Relaxed structures: SnSi2

In SnSi2, every Sn atom was replaced by C, Ge or Pb. Each began in the structure of SnSi2, and the atoms and the lattice relaxed within its symmetry.

SnSi2 (P3m1), relaxed in PBEsol (VASP):
{"group": "P3m1", "cell": {"a": 4.105, "c": 20.139}, "sites": [["Si", "1a", 0, 0, 0.1287], ["Si", "1a", 0, 0, 0.2457], ["Si", "1a", 0, 0, 0.746], ["Si", "1b", "1/3", "2/3", 0.2793], ["Si", "1c", "2/3", "1/3", 0.095], ["Si", "1c", "2/3", "1/3", 0.4552], ["Si", "1c", "2/3", "1/3", 0.5709], ["Si", "1c", "2/3", "1/3", 0.9784], ["Sn", "1a", 0, 0, 0.6177], ["Sn", "1b", "1/3", "2/3", 0.4083], ["Sn", "1b", "1/3", "2/3", 0.7925], ["Sn", "1b", "1/3", "2/3", 0.9322]]}

SnSi2 (P3m1), relaxed in SCAN (VASP):
{"group": "P3m1", "cell": {"a": 4.103, "c": 20.161}, "sites": [["Si", "1a", 0, 0, 0.129], ["Si", "1a", 0, 0, 0.2458], ["Si", "1a", 0, 0, 0.746], ["Si", "1b", "1/3", "2/3", 0.2805], ["Si", "1c", "2/3", "1/3", 0.0938], ["Si", "1c", "2/3", "1/3", 0.4556], ["Si", "1c", "2/3", "1/3", 0.5709], ["Si", "1c", "2/3", "1/3", 0.9777], ["Sn", "1a", 0, 0, 0.6175], ["Sn", "1b", "1/3", "2/3", 0.4095], ["Sn", "1b", "1/3", "2/3", 0.7922], ["Sn", "1b", "1/3", "2/3", 0.9316]]}

CSi2 (P3m1), unstable to distortion according to a learned potential, relaxed in PBEsol (VASP):
{"group": "P3m1", "cell": {"a": 3.076, "c": 18.703}, "sites": [["C", "1a", 0, 0, 0.646], ["C", "1b", "1/3", "2/3", 0.4504], ["C", "1b", "1/3", "2/3", 0.782], ["C", "1b", "1/3", "2/3", 0.8678], ["Si", "1a", 0, 0, 0.1184], ["Si", "1a", 0, 0, 0.261], ["Si", "1a", 0, 0, 0.7467], ["Si", "1b", "1/3", "2/3", 0.3489], ["Si", "1c", "2/3", "1/3", 0.0294], ["Si", "1c", "2/3", "1/3", 0.4843], ["Si", "1c", "2/3", "1/3", 0.6116], ["Si", "1c", "2/3", "1/3", 0.9034]]}

GeSi2 (P3m1), relaxed in PBEsol (VASP):
{"group": "P3m1", "cell": {"a": 3.894, "c": 19.057}, "sites": [["Ge", "1a", 0, 0, 0.6233], ["Ge", "1b", "1/3", "2/3", 0.4153], ["Ge", "1b", "1/3", "2/3", 0.7913], ["Ge", "1b", "1/3", "2/3", 0.9201], ["Si", "1a", 0, 0, 0.1257], ["Si", "1a", 0, 0, 0.2494], ["Si", "1a", 0, 0, 0.7491], ["Si", "1b", "1/3", "2/3", 0.2892], ["Si", "1c", "2/3", "1/3", 0.0857], ["Si", "1c", "2/3", "1/3", 0.4578], ["Si", "1c", "2/3", "1/3", 0.5808], ["Si", "1c", "2/3", "1/3", 0.9623]]}

PbSi2 (P3m1), relaxed in SCAN (VASP):
{"group": "P3m1", "cell": {"a": 4.171, "c": 20.501}, "sites": [["Pb", "1a", 0, 0, 0.616], ["Pb", "1b", "1/3", "2/3", 0.4072], ["Pb", "1b", "1/3", "2/3", 0.7926], ["Pb", "1b", "1/3", "2/3", 0.9352], ["Si", "1a", 0, 0, 0.1298], ["Si", "1a", 0, 0, 0.245], ["Si", "1a", 0, 0, 0.7449], ["Si", "1b", "1/3", "2/3", 0.2774], ["Si", "1c", "2/3", "1/3", 0.0966], ["Si", "1c", "2/3", "1/3", 0.4551], ["Si", "1c", "2/3", "1/3", 0.5678], ["Si", "1c", "2/3", "1/3", 0.9823]]}

PbSi2 (P3m1), held on the lattice of SnSi2, relaxed in PBEsol (VASP):
{"group": "P3m1", "cell": {"a": 4.107, "c": 20.112}, "sites": [["Pb", "1a", 0, 0, 0.6168], ["Pb", "1b", "1/3", "2/3", 0.4028], ["Pb", "1b", "1/3", "2/3", 0.795], ["Pb", "1b", "1/3", "2/3", 0.9378], ["Si", "1a", 0, 0, 0.1292], ["Si", "1a", 0, 0, 0.2447], ["Si", "1a", 0, 0, 0.7455], ["Si", "1b", "1/3", "2/3", 0.2726], ["Si", "1c", "2/3", "1/3", 0.1005], ["Si", "1c", "2/3", "1/3", 0.4533], ["Si", "1c", "2/3", "1/3", 0.5664], ["Si", "1c", "2/3", "1/3", 0.9855]]}
